La2NiTe (R-3m)

This crystal was modelled from La2PtSe (R-3m) by replacing Se by Te, then replacing Pt by Ni.

We optimised the atoms and lattice with plane-wave r2SCAN, keeping the symmetry. For comparison we relaxed it with the hybrid HSE06, PBEsol and the machine-learned potential PET-OMat-S.

Computing times, on virtual CPUs of a shared AMD EPYC server
Method | k-points | One run
r2SCAN | 9×9×9 | 42 s on 1 CPU
PBEsol | 9×9×9 | 34 s on 1 CPU
r2SCAN+rVV10 | 9×9×9 | 81 s on 1 CPU
HSE06 | 7×7×7 | 44 s on 4 CPUs
HSE03 | 7×7×7 | 34 s on 4 CPUs
PET-OMat-S | n/a | under 1 s on 1 CPU
One run is the wall time to compute the 4-atom cell from scratch, at fixed geometry with those k-points, plus any analysis of its bands, orbitals and charges, which differs between methods.

The properties listed below are for a state with no moment on Ni. HSE06 tends to make a metal's bands too wide and its moments too large, so a GGA is often nearer to measurement. The density of states is a broadened average over interpolated bands, and can be 20% or more from the value at the Fermi level itself.

The crystal is trigonal (R-3m). Its primitive cell in POSCAR format:
La2NiTe
1.0
2.1158 3.6646 0
-2.1158 3.6646 0
0 -2.4431 7.7173
Te La Ni
1 2 1
Direct
0.5 0.5 0.5
0.2632 0.2632 0.7895
0.7368 0.7368 0.2105
0 0 0

Property | Method and value
Formation energy (eV/atom) | r2SCAN gives −0.958, HSE06 gives −0.978, PBEsol gives −0.823, PET-OMat-S gives −0.860
Volume per atom (Å³) | r2SCAN gives 29.92, HSE06 gives 29.72, PBEsol gives 28.40, PET-OMat-S gives 29.82
Bulk modulus (GPa) | PBEsol gives 59, PET-OMat-S gives 49
Density of states at E_F (states/eV per atom) | r2SCAN gives 0.56, HSE06 gives 0.30, PBEsol gives 0.58
Shear modulus (GPa) | PBEsol gives 18, PET-OMat-S gives 13
Debye temperature from elasticity (K) | PBEsol gives 178, PET-OMat-S gives 154
Highest phonon at Γ (cm⁻¹) | r2SCAN gives 141, HSE06 gives 141, PBEsol gives 146, PET-OMat-S gives 143

It has no band gap in r2SCAN, and the states at the Fermi level are mainly La d. It has none in HSE06 or HSE03 either.

At 0 K, r2SCAN finds no imaginary vibration at the zone centre.